Relaxed structures: KInO2

In KInO2, every K atom was replaced by Na or Rb. Each began in the structure of KInO2, and the atoms and the lattice relaxed within its symmetry.

KInO2 (R3m), relaxed in PBEsol (Quantum ESPRESSO):
{"group": "R3m", "cell": {"a": 3.284, "c": 18.519}, "sites": [["In", "3a", 0, 0, 0.1701], ["K", "3a", 0, 0, 0.0001], ["O", "3a", 0, 0, 0.5659], ["O", "3a", 0, 0, 0.7747]]}

KInO2 (R3m), relaxed in optB86b-vdW (VASP):
{"group": "R3m", "cell": {"a": 3.307, "c": 18.665}, "sites": [["In", "3a", 0, 0, 0.1701], ["K", "3a", 0, 0, 0.0002], ["O", "3a", 0, 0, 0.5662], ["O", "3a", 0, 0, 0.7743]]}

KInO2 (R3m), relaxed in HSEsol (VASP):
{"group": "R3m", "cell": {"a": 3.263, "c": 18.481}, "sites": [["In", "3a", 0, 0, 0.83], ["K", "3a", 0, 0, 0.9998], ["O", "3a", 0, 0, 0.2246], ["O", "3a", 0, 0, 0.4349]]}

KInO2 (R3m), relaxed in HSE06 (VASP):
{"group": "R3m", "cell": {"a": 3.294, "c": 18.704}, "sites": [["In", "3a", 0, 0, 0.83], ["K", "3a", 0, 0, 0.9999], ["O", "3a", 0, 0, 0.2242], ["O", "3a", 0, 0, 0.4352]]}

NaInO2 (R3m), relaxed in optB86b-vdW (VASP):
{"group": "R3m", "cell": {"a": 3.232, "c": 17.07}, "sites": [["In", "3a", 0, 0, 0.1704], ["Na", "3a", 0, 0, 0.999], ["O", "3a", 0, 0, 0.5746], ["O", "3a", 0, 0, 0.7668]]}

NaInO2 (R3m), relaxed in HSEsol (VASP):
{"group": "R3m", "cell": {"a": 3.192, "c": 16.901}, "sites": [["In", "3a", 0, 0, 0.8297], ["Na", "3a", 0, 0, 0.0012], ["O", "3a", 0, 0, 0.2318], ["O", "3a", 0, 0, 0.4266]]}

NaInO2 (R3m), relaxed in HSE06 (VASP):
{"group": "R3m", "cell": {"a": 3.219, "c": 17.051}, "sites": [["In", "3a", 0, 0, 0.8297], ["Na", "3a", 0, 0, 0.0013], ["O", "3a", 0, 0, 0.2316], ["O", "3a", 0, 0, 0.4268]]}

RbInO2 (R3m), relaxed in PBEsol (Quantum ESPRESSO):
{"group": "R3m", "cell": {"a": 3.321, "c": 19.277}, "sites": [["In", "3a", 0, 0, 0.8301], ["O", "3a", 0, 0, 0.222], ["O", "3a", 0, 0, 0.4375], ["Rb", "3a", 0, 0, 0.9997]]}

RbInO2 (R3m), relaxed in optB86b-vdW (VASP):
{"group": "R3m", "cell": {"a": 3.347, "c": 19.438}, "sites": [["In", "3a", 0, 0, 0.83], ["O", "3a", 0, 0, 0.2224], ["O", "3a", 0, 0, 0.4373], ["Rb", "3a", 0, 0, 0.9996]]}

RbInO2 (R3m), relaxed in HSEsol (VASP):
{"group": "R3m", "cell": {"a": 3.299, "c": 19.235}, "sites": [["In", "3a", 0, 0, 0.1699], ["O", "3a", 0, 0, 0.5618], ["O", "3a", 0, 0, 0.7786], ["Rb", "3a", 0, 0, 0.0004]]}

RbInO2 (R3m), relaxed in HSE06 (VASP):
{"group": "R3m", "cell": {"a": 3.333, "c": 19.476}, "sites": [["In", "3a", 0, 0, 0.1699], ["O", "3a", 0, 0, 0.5615], ["O", "3a", 0, 0, 0.779], ["Rb", "3a", 0, 0, 0.0003]]}

RbInO2 (R3m), held on the lattice of KInO2, relaxed in r2SCAN (VASP):
{"group": "R3m", "cell": {"a": 3.296, "c": 18.679}, "sites": [["In", "3a", 0, 0, 0.17], ["O", "3a", 0, 0, 0.5632], ["O", "3a", 0, 0, 0.7769], ["Rb", "3a", 0, 0, 0.0006]]}

RbInO2 (R3m), held on the lattice of KInO2, relaxed in PBEsol (Quantum ESPRESSO):
{"group": "R3m", "cell": {"a": 3.284, "c": 18.519}, "sites": [["In", "3a", 0, 0, 0.8299], ["O", "3a", 0, 0, 0.2236], ["O", "3a", 0, 0, 0.4362], ["Rb", "3a", 0, 0, 0.9996]]}

RbInO2 (R3m), held on the lattice of KInO2, relaxed in optB86b-vdW (VASP):
{"group": "R3m", "cell": {"a": 3.307, "c": 18.665}, "sites": [["In", "3a", 0, 0, 0.1701], ["O", "3a", 0, 0, 0.5639], ["O", "3a", 0, 0, 0.7762], ["Rb", "3a", 0, 0, 0.0005]]}

RbInO2 (R3m), held on the lattice of KInO2, relaxed in HSEsol (VASP):
{"group": "R3m", "cell": {"a": 3.263, "c": 18.481}, "sites": [["In", "3a", 0, 0, 0.83], ["O", "3a", 0, 0, 0.223], ["O", "3a", 0, 0, 0.4369], ["Rb", "3a", 0, 0, 0.9994]]}

RbInO2 (R3m), held on the lattice of KInO2, relaxed in HSE06 (VASP):
{"group": "R3m", "cell": {"a": 3.294, "c": 18.704}, "sites": [["In", "3a", 0, 0, 0.83], ["O", "3a", 0, 0, 0.2226], ["O", "3a", 0, 0, 0.4372], ["Rb", "3a", 0, 0, 0.9995]]}
